Hf7Ga2O6 (C2/m)

Hf7Ga2O6 was derived from Ti7Ga2O6 (C2/m) by replacing Ti by Hf.

Method
r2SCAN: meta-GGA DFT (our DFT code), gave the structure
HSE06: hybrid DFT (our DFT code), at the r2SCAN geometry
PET-OMat-S: machine-learned potential, relaxed for itself

Computing times, on virtual CPUs of a shared Intel Xeon server
Method | k-points | One run
r2SCAN (our DFT code) | 10×4×10 | 3.9 min on 2 CPUs
TM (VASP) | 10×4×10 | not given
r2SCAN (our DFT code, second run) | 10×4×10 | 2.1 min on 4 CPUs
HSE06 (our DFT code) | 10×4×10 | 2.9 min on 16 CPUs
PET-OMat-S | n/a | under 1 s on 1 CPU
One run is the wall time to compute the 15-atom cell from scratch, at fixed geometry with those k-points, plus any analysis of its bands, orbitals and charges, which differs between methods.

HSE06 tends to make a metal's bands too wide and its moments too large, so a GGA is often nearer to measurement. The density of states is a broadened average over interpolated bands, and can be 20% or more from the value at the Fermi level itself.

Structure
The crystal is monoclinic (C2/m). Its primitive cell in fractional coordinates:
a, b, c = 3.182, 7.615, 9.223 Å; α, β, γ = 105.61°, 99.93°, 90°
O 0.2334 0.1499 0.4668
O 0.7666 0.8501 0.5332
O 0.3096 0.5425 0.6192
O 0.6904 0.4575 0.3808
O 0.42 0.8777 0.8399
O 0.58 0.1223 0.1601
Hf 0 0 0
Hf 0.2095 0.6518 0.4189
Hf 0.7905 0.3482 0.5811
Hf 0.3412 0.0413 0.6823
Hf 0.6589 0.9587 0.3177
Hf 0.4294 0.6095 0.8588
Hf 0.5706 0.3905 0.1412
Ga 0.0636 0.6965 0.1272
Ga 0.9364 0.3035 0.8728

Properties
Property | Method and value
Formation energy (eV/atom) | r2SCAN gives −2.358
Volume per atom (Å³) | r2SCAN gives 14.12, PET-OMat-S gives 14.25
Bulk modulus (GPa) | PET-OMat-S gives 162
Density of states within 0.4 eV of E_F (states/eV per atom) | r2SCAN gives 0.25, HSE06 gives 0.19

It has no band gap in r2SCAN, and the states at the Fermi level are mainly Hf d. It has none in HSE06 either.

Stability
At 0 K, PET-OMat-S finds no imaginary vibration in a supercell of 60 atoms.